Relaxed structures: InGaPSb

In InGaPSb, every Ga atom was replaced by B or Al. Each began in the structure of InGaPSb, and the atoms and the lattice relaxed within its symmetry.

InBPSb (Pmm2), unstable to distortion according to a learned potential, relaxed in PBEsol (VASP):
{"group": "Pmm2", "cell": {"a": 3.214, "b": 3.972, "c": 6.637}, "sites": [["B", "1c", 0.5, 0, 0.2164], ["In", "1b", 0, 0.5, 0.8116], ["P", "1a", 0, 0, 0.0591], ["Sb", "1d", 0.5, 0.5, 0.413]]}
